Relaxed structures: MnSnNSb

In MnSnNSb, every Sb atom was replaced by P, As or Bi. Each began in the structure of MnSnNSb, and the atoms and the lattice relaxed within its symmetry.

MnSnNAs (P3m1), held on the lattice of MnSnNSb, spin-polarized, relaxed in PBEsol (VASP):
{"group": "P3m1", "cell": {"a": 3.505, "c": 7.564}, "sites": [["As", "1b", "1/3", "2/3", 0.908], ["Mn", "1a", 0, 0, 0.0722], ["N", "1a", 0, 0, 0.3178], ["Sn", "1b", "1/3", "2/3", 0.452]]}
